Relaxed structures: Y2Pt3CuGa4

In Y2Pt3CuGa4, one Y atom in 6 was replaced by Sc, Lu or Hf. All runs used one cell of 30 atoms, in which the atoms and the lattice relaxed.

Y2Pt3CuGa4 (C222), relaxed in PBEsol:
{"group": "C222", "cell": {"a": 5.774, "b": 5.788, "c": 10.633}, "sites": [["Cu", "2b", 0, 0.5, 0], ["Ga", "2c", 0, 0.5, 0.5], ["Ga", "2d", 0, 0, 0.5], ["Ga", "4k", 0.25, 0.25, 0.8699], ["Pt", "2a", 0, 0, 0], ["Pt", "4k", 0.25, 0.25, 0.6403], ["Y", "4k", 0.25, 0.25, 0.2503]]}

Y2Pt3CuGa4 (C222), relaxed in HSE06:
{"group": "C222", "cell": {"a": 5.837, "b": 5.849, "c": 10.666}, "sites": [["Cu", "2b", 0, 0.5, 0], ["Ga", "2c", 0, 0.5, 0.5], ["Ga", "2d", 0, 0, 0.5], ["Ga", "4k", 0.25, 0.25, 0.8699], ["Pt", "2a", 0, 0, 0], ["Pt", "4k", 0.25, 0.25, 0.6396], ["Y", "4k", 0.25, 0.25, 0.2535]]}

Sc substituting for Y in Y2Pt3CuGa4 (C222), 1 in 6, relaxed in PBEsol:
30
Lattice="4.1463 3.9369 0 -8.2977 3.9424 0 0 0 10.762" pbc="T T T"
Pt -4.15 3.941 0.061
Pt -0.004 3.95 0.086
Pt -4.149 7.868 0.086
Ga -2.077 3.905 1.42
Ga 2.072 3.938 1.415
Ga -6.223 3.976 1.42
Sc -0.001 1.969 2.655
Y -4.122 5.928 2.705
Y -0.031 5.89 2.705
Pt 2.072 3.938 3.842
Pt -2.05 3.848 3.857
Pt -6.249 4.033 3.857
Ga -0.006 0.041 5.318
Ga -4.15 3.941 5.314
Ga 0.005 3.897 5.318
Ga -2.077 5.909 5.349
Ga -2.069 1.931 5.465
Ga 2.067 2.008 5.465
Pt -0.001 1.969 6.949
Pt -4.121 5.932 6.879
Pt -0.032 5.886 6.879
Y -2.087 3.928 8.06
Y 2.072 3.938 8.097
Y -6.212 3.954 8.06
Ga -4.131 5.914 9.338
Ga -0.022 5.904 9.338
Ga -0.001 1.969 9.389
Cu -2.092 1.963 10.688
Cu -6.208 5.918 10.688
Cu -2.077 5.909 10.726

Sc substituting for Y in Y2Pt3CuGa4 (C222), 1 in 6, relaxed in r2SCAN:
30
Lattice="4.1129 4.0703 0 -8.2356 4.0808 0 0 0 10.6815" pbc="T T T"
Pt -4.119 4.077 0.025
Pt -0.005 4.084 0.025
Cu -2.063 6.112 0.007
Pt -4.121 8.141 0.025
Ga -6.187 4.104 1.402
Ga -2.052 4.051 1.402
Ga 2.055 4.072 1.385
Sc -0.002 2.037 2.667
Y -4.114 6.121 2.68
Y -0.012 6.104 2.68
Pt -2.026 4.024 3.846
Pt -6.213 4.13 3.846
Pt 2.055 4.072 3.813
Ga -0.021 0.029 5.326
Ga 0.017 4.045 5.326
Ga -4.119 4.077 5.305
Ga -2.063 6.112 5.302
Ga -2.039 2.01 5.354
Ga 2.036 2.063 5.354
Pt -4.114 6.124 6.818
Pt -0.012 6.101 6.818
Pt -0.002 2.037 6.879
Y -6.174 4.085 7.995
Y -2.065 4.07 7.995
Y 2.055 4.072 8.029
Ga -0.002 2.037 9.326
Ga -4.109 6.11 9.286
Ga -0.017 6.115 9.286
Cu -2.069 2.039 10.669
Cu -6.17 6.116 10.669

Sc substituting for Y in Y2Pt3CuGa4 (C222), 1 in 6, relaxed in HSE06:
30
Lattice="4.2138 3.9378 0 -8.4548 3.9664 0 0 0 10.7983" pbc="T T T"
Pt -4.232 3.957 0.081
Pt -0.019 3.963 0.111
Pt -4.231 7.889 0.111
Ga -2.125 3.922 1.434
Ga 2.102 3.943 1.404
Ga -6.339 3.992 1.434
Sc -0.005 1.974 2.714
Y -0.044 5.899 2.746
Y -4.206 5.952 2.746
Pt 2.102 3.943 3.847
Pt -2.099 3.857 3.886
Pt -6.365 4.057 3.886
Ga -0.009 0.055 5.315
Ga 0 3.892 5.315
Ga -4.232 3.957 5.332
Ga -2.125 5.926 5.388
Ga -2.106 1.93 5.493
Ga 2.097 2.018 5.493
Pt -0.034 5.88 6.886
Pt -4.216 5.972 6.886
Pt -0.005 1.974 6.972
Y -2.139 3.942 8.049
Y -6.325 3.972 8.049
Y 2.102 3.943 8.106
Ga -0.005 1.974 9.431
Ga -4.213 5.934 9.365
Ga -0.037 5.918 9.365
Cu -2.139 1.983 10.697
Cu -6.325 5.931 10.697
Cu -2.125 5.926 10.736

Lu substituting for Y in Y2Pt3CuGa4 (C222), 1 in 6, relaxed in PBEsol:
30
Lattice="4.1236 4.0025 0 -8.2634 4.0188 0 0 0 10.6913" pbc="T T T"
Pt -4.134 4.013 0.032
Pt -0.017 4.018 0.052
Pt -4.128 8.011 0.052
Ga -6.187 4.015 1.404
Ga -2.082 4.011 1.404
Ga 2.059 4.005 1.376
Lu -0.003 2.004 2.633
Y -4.129 6.028 2.683
Y -0.016 6.002 2.683
Pt -2.04 3.953 3.844
Pt 2.059 4.005 3.815
Pt -6.229 4.074 3.844
Ga -0.013 0.019 5.324
Ga -4.134 4.013 5.293
Ga 0.008 3.989 5.324
Ga -2.073 6.015 5.325
Ga -2.06 1.979 5.398
Ga 2.054 2.029 5.398
Pt -4.12 6.017 6.834
Pt -0.026 6.012 6.834
Pt -0.003 2.004 6.887
Y -6.195 4.024 8.013
Y -2.073 4.003 8.013
Y 2.059 4.005 8.042
Ga -0.003 2.004 9.327
Ga -4.126 6.017 9.285
Ga -0.019 6.012 9.285
Cu -2.083 2.017 10.652
Cu -6.186 6.01 10.652
Cu -2.073 6.015 10.659

Lu substituting for Y in Y2Pt3CuGa4 (C222), 1 in 6, relaxed in r2SCAN:
30
Lattice="4.1268 4.0748 0 -8.2697 4.0913 0 0 0 10.6718" pbc="T T T"
Pt -4.138 4.086 0.017
Pt -0.019 4.09 0.028
Pt -4.13 8.156 0.028
Ga -6.195 4.087 1.4
Ga -2.08 4.085 1.4
Ga 2.061 4.078 1.362
Lu -0.003 2.04 2.636
Y -4.139 6.133 2.682
Y -0.01 6.114 2.682
Pt -2.037 4.037 3.85
Pt -6.238 4.135 3.85
Pt 2.061 4.078 3.808
Ga -0.02 0.017 5.332
Ga -4.138 4.086 5.299
Ga 0.015 4.063 5.332
Ga -2.074 6.123 5.311
Ga -2.055 2.017 5.361
Ga 2.05 2.064 5.361
Pt -4.132 6.125 6.814
Pt -0.016 6.122 6.814
Pt -0.003 2.04 6.865
Y -6.202 4.092 7.991
Y -2.073 4.079 7.991
Y 2.061 4.078 8.024
Ga -0.003 2.04 9.315
Ga -4.13 6.122 9.276
Ga -0.018 6.124 9.276
Cu -2.083 2.057 10.657
Cu -6.192 6.115 10.657
Cu -2.074 6.123 10.661

Lu substituting for Y in Y2Pt3CuGa4 (C222), 1 in 6, relaxed in HSE06:
30
Lattice="4.2052 3.9929 0 -8.437 4.0197 0 0 0 10.7504" pbc="T T T"
Pt -4.223 4.011 0.064
Pt -0.029 4.023 0.084
Pt -4.211 7.992 0.084
Ga -6.312 4.007 1.422
Ga -2.134 4.014 1.422
Ga 2.098 3.997 1.368
Lu -0.004 2.001 2.678
Y -4.217 6.026 2.735
Y -0.024 5.988 2.735
Pt 2.098 3.997 3.83
Pt -2.098 3.945 3.881
Pt -6.348 4.076 3.881
Ga -0.012 0.031 5.327
Ga -4.223 4.011 5.324
Ga 0.003 3.971 5.327
Ga -2.1 1.969 5.446
Ga 2.091 2.033 5.446
Ga -2.12 6.007 5.38
Pt -0.004 2.001 6.928
Pt -4.216 6.029 6.859
Pt -0.025 5.985 6.859
Y -6.323 4.023 8.018
Y -2.123 3.999 8.018
Y 2.098 3.997 8.065
Ga -4.213 6.006 9.328
Ga -0.028 6.008 9.328
Ga -0.004 2.001 9.391
Cu -2.135 2.029 10.675
Cu -6.311 5.993 10.675
Cu -2.12 6.007 10.681

Hf substituting for Y in Y2Pt3CuGa4 (C222), 1 in 6, relaxed in PBEsol:
30
Lattice="4.071 3.9934 0 -8.1686 4.0202 0 0 0 10.7359" pbc="T T T"
Pt -4.089 4.011 0.038
Pt -0.006 4.013 0.041
Cu -2.053 6.008 0.011
Pt -4.1 8.003 0.041
Ga -2.036 3.966 1.414
Ga 2.031 3.998 1.411
Ga -6.141 4.056 1.414
Hf -0.004 2.001 2.667
Y -4.068 6.01 2.69
Y -0.038 6.006 2.69
Pt -1.96 3.89 3.838
Pt 2.031 3.998 3.814
Pt -6.217 4.133 3.838
Ga -4.089 4.011 5.265
Ga -2.053 6.008 5.276
Ga -0.035 0.031 5.368
Ga -2.023 1.958 5.422
Ga 2.015 2.045 5.422
Ga 0.026 3.971 5.368
Pt -4.115 2.025 6.854
Pt -0.004 2.001 6.95
Pt -4.063 5.997 6.854
Y -6.129 4.022 8.039
Y -2.048 4.001 8.039
Y 2.031 3.998 8.089
Ga -4.081 6.009 9.319
Ga -0.025 6.007 9.319
Ga -0.004 2.001 9.375
Cu -2.055 1.996 10.72
Cu 2.046 2.006 10.72

Hf substituting for Y in Y2Pt3CuGa4 (C222), 1 in 6, relaxed in r2SCAN:
30
Lattice="4.0703 4.0813 0 -8.1651 4.1065 0 0 0 10.6889" pbc="T T T"
Cu -2.041 2.043 0.019
Cu 2.032 2.047 0.019
Pt -4.087 4.098 0.024
Pt -0.002 4.098 0.003
Cu -2.051 6.139 0.034
Pt -4.101 8.179 0.003
Ga -6.152 4.141 1.406
Ga -2.021 4.055 1.406
Ga 2.031 4.085 1.394
Hf -0.004 2.045 2.698
Y -4.097 2.068 2.679
Y -4.076 6.128 2.679
Pt -1.961 4.01 3.839
Pt 2.031 4.085 3.799
Pt -6.212 4.186 3.839
Ga -4.087 4.098 5.27
Ga -2.051 6.139 5.263
Ga -0.042 0.027 5.359
Ga -2.014 2.009 5.352
Ga 2.006 2.081 5.352
Ga 0.034 4.062 5.359
Pt -4.091 2.062 6.815
Pt -4.082 6.134 6.815
Pt -0.004 2.045 6.896
Y -6.128 4.099 7.994
Y -2.045 4.097 7.994
Y 2.031 4.085 8.044
Ga -0.004 2.045 9.33
Ga -4.084 2.063 9.292
Ga -4.089 6.133 9.292

Hf substituting for Y in Y2Pt3CuGa4 (C222), 1 in 6, relaxed in HSE06:
30
Lattice="4.1764 3.9619 0 -8.3835 3.9919 0 0 0 10.7849" pbc="T T T"
Pt -4.197 3.982 0.075
Pt -0.005 3.97 0.093
Pt 4.171 3.964 0.093
Ga -2.092 3.923 1.421
Ga -6.302 4.041 1.421
Ga 2.083 3.967 1.42
Y -4.163 5.972 2.727
Y -0.055 5.954 2.727
Hf -0.005 1.986 2.762
Pt 2.083 3.967 3.837
Pt -2.041 3.856 3.864
Pt -6.352 4.108 3.864
Ga -0.023 0.041 5.339
Ga 0.013 3.931 5.339
Ga -4.197 3.982 5.287
Ga -2.109 5.963 5.338
Ga -2.081 1.937 5.478
Ga 2.071 2.035 5.478
Pt -0.042 5.949 6.876
Pt -4.176 5.977 6.876
Pt -0.005 1.986 6.962
Y -6.277 3.995 8.049
Y -2.116 3.969 8.049
Y 2.083 3.967 8.093
Ga -0.005 1.986 9.406
Ga -0.036 5.949 9.363
Ga -4.181 5.977 9.363
Cu -2.114 1.978 10.708
Cu -6.28 5.986 10.708
Cu -2.109 5.963 10.76
